Relaxed structures: TiNbRu4Al2

In TiNbRu4Al2, one Nb atom in 4 was replaced by Mo or Hf. All runs used one cell of 32 atoms, in which the atoms and the lattice relaxed.

TiNbRu4Al2 (R-3m), relaxed in r2SCAN+SOC:
{"group": "R-3m", "cell": {"a": 4.317, "c": 21.135}, "sites": [["Al", "6c", 0, 0, 0.2484], ["Nb", "3a", 0, 0, 0], ["Ru", "6c", 0, 0, 0.1251], ["Ru", "6c", 0, 0, 0.3753], ["Ti", "3b", 0, 0, 0.5]]}

Mo substituting for Nb in TiNbRu4Al2 (R-3m), 1 in 4, relaxed in r2SCAN:
{"group": "R-3m", "cell": {"a": 8.621, "c": 21.099}, "sites": [["Al", "6c", 0, 0, 0.2484], ["Al", "18h", 0.0005, 0.5002, 0.2483], ["Mo", "3a", 0, 0, 0], ["Nb", "9e", 0, 0.5, 0], ["Ru", "6c", 0, 0, 0.1238], ["Ru", "6c", 0, 0, 0.375], ["Ru", "18h", 0.0006, 0.5003, 0.8749], ["Ru", "18h", 0.0034, 0.5017, 0.6252], ["Ti", "3b", 0, 0, 0.5], ["Ti", "9d", 0, 0.5, 0.5]]}

Mo substituting for Nb in TiNbRu4Al2 (R-3m), 1 in 4, relaxed in PBEsol:
{"group": "R-3m", "cell": {"a": 8.583, "c": 21.003}, "sites": [["Al", "6c", 0, 0, 0.2484], ["Al", "18h", 0.0005, 0.5003, 0.2484], ["Mo", "3a", 0, 0, 0], ["Nb", "9e", 0, 0.5, 0], ["Ru", "6c", 0, 0, 0.1239], ["Ru", "6c", 0, 0, 0.375], ["Ru", "18h", 0.0006, 0.5003, 0.8749], ["Ru", "18h", 0.0033, 0.5017, 0.6252], ["Ti", "3b", 0, 0, 0.5], ["Ti", "9d", 0, 0.5, 0.5]]}

Mo substituting for Nb in TiNbRu4Al2 (R-3m), 1 in 4, relaxed in r2SCAN+SOC:
{"group": "R-3m", "cell": {"a": 8.621, "c": 21.1}, "sites": [["Al", "6c", 0, 0, 0.2483], ["Al", "18h", 0.0005, 0.5003, 0.2483], ["Mo", "3a", 0, 0, 0], ["Nb", "9e", 0, 0.5, 0], ["Ru", "6c", 0, 0, 0.1238], ["Ru", "6c", 0, 0, 0.375], ["Ru", "18h", 0.0006, 0.5003, 0.8749], ["Ru", "18h", 0.0034, 0.5017, 0.6252], ["Ti", "3b", 0, 0, 0.5], ["Ti", "9d", 0, 0.5, 0.5]]}

Hf substituting for Nb in TiNbRu4Al2 (R-3m), 1 in 4, relaxed in r2SCAN:
{"group": "R-3m", "cell": {"a": 8.646, "c": 21.175}, "sites": [["Al", "6c", 0, 0, 0.2484], ["Al", "18h", 0.0004, 0.5002, 0.7516], ["Hf", "3a", 0, 0, 0], ["Nb", "9e", 0, 0.5, 0], ["Ru", "6c", 0, 0, 0.1267], ["Ru", "6c", 0, 0, 0.3755], ["Ru", "18h", 0.0006, 0.5003, 0.1252], ["Ru", "18h", 0.004, 0.502, 0.3758], ["Ti", "3b", 0, 0, 0.5], ["Ti", "9d", 0, 0.5, 0.5]]}

Hf substituting for Nb in TiNbRu4Al2 (R-3m), 1 in 4, relaxed in PBEsol:
{"group": "R-3m", "cell": {"a": 8.607, "c": 21.079}, "sites": [["Al", "6c", 0, 0, 0.2485], ["Al", "18h", 0.0003, 0.5002, 0.7515], ["Hf", "3a", 0, 0, 0], ["Nb", "9e", 0, 0.5, 0], ["Ru", "6c", 0, 0, 0.1267], ["Ru", "6c", 0, 0, 0.3755], ["Ru", "18h", 0.0006, 0.5003, 0.1252], ["Ru", "18h", 0.004, 0.502, 0.3758], ["Ti", "3b", 0, 0, 0.5], ["Ti", "9d", 0, 0.5, 0.5]]}

Hf substituting for Nb in TiNbRu4Al2 (R-3m), 1 in 4, relaxed in r2SCAN+SOC:
{"group": "R-3m", "cell": {"a": 8.646, "c": 21.175}, "sites": [["Al", "6c", 0, 0, 0.2484], ["Al", "18h", 0.0004, 0.5002, 0.7515], ["Hf", "3a", 0, 0, 0], ["Nb", "9e", 0, 0.5, 0], ["Ru", "6c", 0, 0, 0.1267], ["Ru", "6c", 0, 0, 0.3755], ["Ru", "18h", 0.0005, 0.5003, 0.1252], ["Ru", "18h", 0.0039, 0.502, 0.3758], ["Ti", "3b", 0, 0, 0.5], ["Ti", "9d", 0, 0.5, 0.5]]}
